Relaxed structures: RhPdZnGa

In RhPdZnGa, a fraction x of the Ga atoms was replaced by In. Every composition used one cell of 12 atoms with 3 of these sites, and the atoms and the lattice relaxed.

RhPdZnGa (Cmm2), relaxed in r2SCAN (our DFT code):
{"group": "Cmm2", "cell": {"a": 4.298, "b": 4.301, "c": 5.95}, "sites": [["Ga", "2b", 0, 0.5, 0.2318], ["Pd", "2a", 0, 0, 0.489], ["Rh", "2a", 0, 0, 0.9988], ["Zn", "2b", 0, 0.5, 0.747]]}

RhPdZnGa (Cmm2), relaxed in PBEsol (our DFT code):
{"group": "Cmm2", "cell": {"a": 4.284, "b": 4.288, "c": 5.914}, "sites": [["Ga", "2b", 0, 0.5, 0.2328], ["Pd", "2a", 0, 0, 0.4892], ["Rh", "2a", 0, 0, 0.9983], ["Zn", "2b", 0, 0.5, 0.7464]]}

RhPdZnGa (Cmm2), relaxed in optPBE-vdW (VASP):
{"group": "Cmm2", "cell": {"a": 4.365, "b": 4.37, "c": 6.029}, "sites": [["Ga", "2b", 0, 0.5, 0.2315], ["Pd", "2a", 0, 0, 0.4883], ["Rh", "2a", 0, 0, 0.9998], ["Zn", "2b", 0, 0.5, 0.747]]}

RhPdZnGa (Cmm2), relaxed in r2SCAN+SOC (our DFT code):
{"group": "Cmm2", "cell": {"a": 4.3, "b": 4.304, "c": 5.944}, "sites": [["Ga", "2b", 0, 0.5, 0.2319], ["Pd", "2a", 0, 0, 0.489], ["Rh", "2a", 0, 0, 0.9988], ["Zn", "2b", 0, 0.5, 0.7469]]}

RhPdZnGa (Cmm2), relaxed in HSE06 (our DFT code):
{"group": "Cmm2", "cell": {"a": 4.302, "b": 4.304, "c": 5.98}, "sites": [["Ga", "2b", 0, 0.5, 0.7693], ["Pd", "2a", 0, 0, 0.5126], ["Rh", "2a", 0, 0, 0.9994], ["Zn", "2b", 0, 0.5, 0.2522]]}

RhPdZnGa (Cmm2), relaxed in HSEsol (our DFT code):
{"group": "Cmm2", "cell": {"a": 4.261, "b": 4.263, "c": 5.915}, "sites": [["Ga", "2b", 0, 0.5, 0.2314], ["Pd", "2a", 0, 0, 0.488], ["Rh", "2a", 0, 0, 0.9998], ["Zn", "2b", 0, 0.5, 0.7473]]}

Rh3Pd3Zn3InGa2 (Cmm2), relaxed in PBEsol (our DFT code):
{"group": "Cmm2", "cell": {"a": 4.359, "b": 13.085, "c": 5.93}, "sites": [["Ga", "4e", 0, 0.1655, 0.2287], ["In", "2b", 0, 0.5, 0.2425], ["Pd", "2a", 0, 0, 0.5012], ["Pd", "4e", 0, 0.3264, 0.4922], ["Rh", "2a", 0, 0, 0.9885], ["Rh", "4e", 0, 0.3286, 0.9931], ["Zn", "2b", 0, 0.5, 0.7478], ["Zn", "4e", 0, 0.165, 0.746]]}

Rh3Pd3Zn3InGa2 (Cmm2), relaxed in optPBE-vdW (VASP):
{"group": "Cmm2", "cell": {"a": 4.447, "b": 13.353, "c": 6.037}, "sites": [["Ga", "4e", 0, 0.1654, 0.2268], ["In", "2b", 0, 0.5, 0.2425], ["Pd", "2a", 0, 0, 0.5011], ["Pd", "4e", 0, 0.3259, 0.4912], ["Rh", "2a", 0, 0, 0.9897], ["Rh", "4e", 0, 0.3283, 0.9943], ["Zn", "2b", 0, 0.5, 0.749], ["Zn", "4e", 0, 0.1648, 0.7464]]}

Rh3Pd3Zn3InGa2 (Cmm2), relaxed in r2SCAN+SOC (our DFT code):
{"group": "Cmm2", "cell": {"a": 4.375, "b": 13.132, "c": 5.966}, "sites": [["Ga", "4e", 0, 0.1657, 0.2274], ["In", "2b", 0, 0.5, 0.2426], ["Pd", "2a", 0, 0, 0.5013], ["Pd", "4e", 0, 0.3264, 0.4919], ["Rh", "2a", 0, 0, 0.989], ["Rh", "4e", 0, 0.3287, 0.9934], ["Zn", "2b", 0, 0.5, 0.7486], ["Zn", "4e", 0, 0.1651, 0.7465]]}

Rh3Pd3Zn3InGa2 (Cmm2), relaxed in HSE06 (our DFT code):
{"group": "Cmm2", "cell": {"a": 4.374, "b": 13.129, "c": 6.005}, "sites": [["Ga", "4e", 0, 0.1659, 0.2258], ["In", "2b", 0, 0.5, 0.2419], ["Pd", "2a", 0, 0, 0.4998], ["Pd", "4e", 0, 0.3267, 0.4901], ["Rh", "2a", 0, 0, 0.9911], ["Rh", "4e", 0, 0.329, 0.9952], ["Zn", "2b", 0, 0.5, 0.7498], ["Zn", "4e", 0, 0.1653, 0.7474]]}

Rh3Pd3Zn3InGa2 (Cmm2), relaxed in HSEsol (our DFT code):
{"group": "Cmm2", "cell": {"a": 4.331, "b": 12.998, "c": 5.939}, "sites": [["Ga", "4e", 0, 0.1659, 0.2269], ["In", "2b", 0, 0.5, 0.2421], ["Pd", "2a", 0, 0, 0.5], ["Pd", "4e", 0, 0.3268, 0.4908], ["Rh", "2a", 0, 0, 0.9903], ["Rh", "4e", 0, 0.3291, 0.9944], ["Zn", "2b", 0, 0.5, 0.7491], ["Zn", "4e", 0, 0.1652, 0.7469]]}

Rh3Pd3Zn3In2Ga (Cmm2), relaxed in PBEsol (our DFT code):
{"group": "Cmm2", "cell": {"a": 4.416, "b": 13.259, "c": 5.972}, "sites": [["Ga", "2b", 0, 0.5, 0.2242], ["In", "4e", 0, 0.1681, 0.2395], ["Pd", "2a", 0, 0, 0.4993], ["Pd", "4e", 0, 0.3417, 0.5015], ["Rh", "2a", 0, 0, 0.9877], ["Rh", "4e", 0, 0.3384, 0.9832], ["Zn", "2b", 0, 0.5, 0.7472], ["Zn", "4e", 0, 0.1692, 0.7465]]}

Rh3Pd3Zn3In2Ga (Cmm2), relaxed in HSE06 (our DFT code):
{"group": "Cmm2", "cell": {"a": 4.434, "b": 13.306, "c": 6.047}, "sites": [["Ga", "2b", 0, 0.5, 0.2204], ["In", "4e", 0, 0.1677, 0.2383], ["Pd", "2a", 0, 0, 0.4971], ["Pd", "4e", 0, 0.341, 0.4998], ["Rh", "2a", 0, 0, 0.9897], ["Rh", "4e", 0, 0.338, 0.9856], ["Zn", "2b", 0, 0.5, 0.7481], ["Zn", "4e", 0, 0.1687, 0.7486]]}

Rh3Pd3Zn3In2Ga (Cmm2), relaxed in HSEsol (our DFT code):
{"group": "Cmm2", "cell": {"a": 4.389, "b": 13.17, "c": 5.983}, "sites": [["Ga", "2b", 0, 0.5, 0.2219], ["In", "4e", 0, 0.1677, 0.2388], ["Pd", "2a", 0, 0, 0.4977], ["Pd", "4e", 0, 0.341, 0.5002], ["Rh", "2a", 0, 0, 0.9889], ["Rh", "4e", 0, 0.3379, 0.9849], ["Zn", "2b", 0, 0.5, 0.7478], ["Zn", "4e", 0, 0.1688, 0.7479]]}

RhPdZnIn (Cmm2), relaxed in r2SCAN (our DFT code):
{"group": "Cmm2", "cell": {"a": 4.335, "b": 4.344, "c": 6.477}, "sites": [["In", "2b", 0, 0.5, 0.2339], ["Pd", "2a", 0, 0, 0.5107], ["Rh", "2a", 0, 0, 0.9734], ["Zn", "2b", 0, 0.5, 0.7486]]}

RhPdZnIn (Cmm2), relaxed in PBEsol (our DFT code):
{"group": "Cmm2", "cell": {"a": 4.281, "b": 4.288, "c": 6.54}, "sites": [["In", "2b", 0, 0.5, 0.2345], ["Pd", "2a", 0, 0, 0.5118], ["Rh", "2a", 0, 0, 0.9724], ["Zn", "2b", 0, 0.5, 0.7479]]}

RhPdZnIn (Cmm2), relaxed in optPBE-vdW (VASP):
{"group": "Cmm2", "cell": {"a": 4.369, "b": 4.379, "c": 6.666}, "sites": [["In", "2b", 0, 0.5, 0.2334], ["Pd", "2a", 0, 0, 0.5111], ["Rh", "2a", 0, 0, 0.9731], ["Zn", "2b", 0, 0.5, 0.749]]}

RhPdZnIn (Cmm2), relaxed in r2SCAN+SOC (our DFT code):
{"group": "Cmm2", "cell": {"a": 4.328, "b": 4.337, "c": 6.497}, "sites": [["In", "2b", 0, 0.5, 0.2339], ["Pd", "2a", 0, 0, 0.5108], ["Rh", "2a", 0, 0, 0.9733], ["Zn", "2b", 0, 0.5, 0.7486]]}

RhPdZnIn (Cmm2), relaxed in HSE06 (our DFT code):
{"group": "Cmm2", "cell": {"a": 4.353, "b": 4.363, "c": 6.458}, "sites": [["In", "2b", 0, 0.5, 0.2326], ["Pd", "2a", 0, 0, 0.5078], ["Rh", "2a", 0, 0, 0.9762], ["Zn", "2b", 0, 0.5, 0.7499]]}

RhPdZnIn (Cmm2), relaxed in HSEsol (our DFT code):
{"group": "Cmm2", "cell": {"a": 4.305, "b": 4.315, "c": 6.396}, "sites": [["In", "2b", 0, 0.5, 0.2334], ["Pd", "2a", 0, 0, 0.5084], ["Rh", "2a", 0, 0, 0.9756], ["Zn", "2b", 0, 0.5, 0.7493]]}
